Ag2ZnPbS2Te2 (Fmm2)

This crystal was built from Ag2ZnSnS2Te2 (Fmm2) by replacing Sn by Pb.

Structure relaxed by r2SCAN in our DFT code. Relaxed separately: the hybrid HSE06 (our DFT code), PBEsol (our DFT code) and the machine-learned potential PET-OMAD-S.

Computing times, on virtual CPUs of a shared AMD EPYC server
Method | k-points | One run
r2SCAN (our DFT code) | 7×7×7 | 2.6 min on 1 CPU
PBEsol (our DFT code) | 7×7×7 | 89 s on 1 CPU
r2SCAN+SOC (our DFT code) | 7×7×7 | 3.1 min on 2 CPUs
TASK (VASP) | 7×7×7 | not given
HSE06 (our DFT code) | 7×7×7 | 86 s on 12 CPUs
PET-OMAD-S | n/a | under 1 s on 1 CPU
One run is the wall time to compute the 8-atom cell from scratch, at fixed geometry with those k-points, plus any analysis of its bands, orbitals and charges, which differs between methods.

A machine-learned potential finds that this structure, once disturbed, distorts and gains at least 22 meV per atom. The formation energy's elemental references include the S8 molecule. HSE06 tends to make a metal's bands too wide and its moments too large, so a GGA is often nearer to measurement. The density of states is a broadened average over interpolated bands, and can be 20% or more from the value at the Fermi level itself.

The crystal is orthorhombic (Fmm2). Its primitive cell in fractional coordinates:
a, b, c = 7.892, 7.662, 5.802 Å; α, β, γ = 70.21°, 66.01°, 43.78°
S 0.1521 0.6421 0.8479
S 0.6421 0.1521 0.3579
Zn 0.8162 0.8162 0.1838
Ag 0.4989 0.4989 0.0011
Ag 0.9989 0.9989 0.5011
Pb 0.2538 0.2538 0.7462
Te 0.8255 0.4675 0.5325
Te 0.4675 0.8255 0.1745

At 0 K, r2SCAN finds no imaginary vibration at the zone centre, though PET-OMAD-S finds it unstable, with imaginary vibration in a supercell of 64 atoms (down to 34i cm⁻¹).

Property | r2SCAN | HSE06 | PBEsol | PET-OMAD-S
Formation energy (eV/atom) | −0.285 | −0.278 | −0.181 | −0.172
Volume per atom (Å³) | 27.65 | 28.49 | 26.64 | 26.76
Bulk modulus (GPa) | n/a | n/a | n/a | 44
Density of states at E_F (states/eV per atom) | 0.29 | 0.14 | 0.29 | n/a
Highest phonon at Γ (cm⁻¹) | 339 | n/a | 340 | 326

It has no band gap in r2SCAN. It has none in HSE06 either.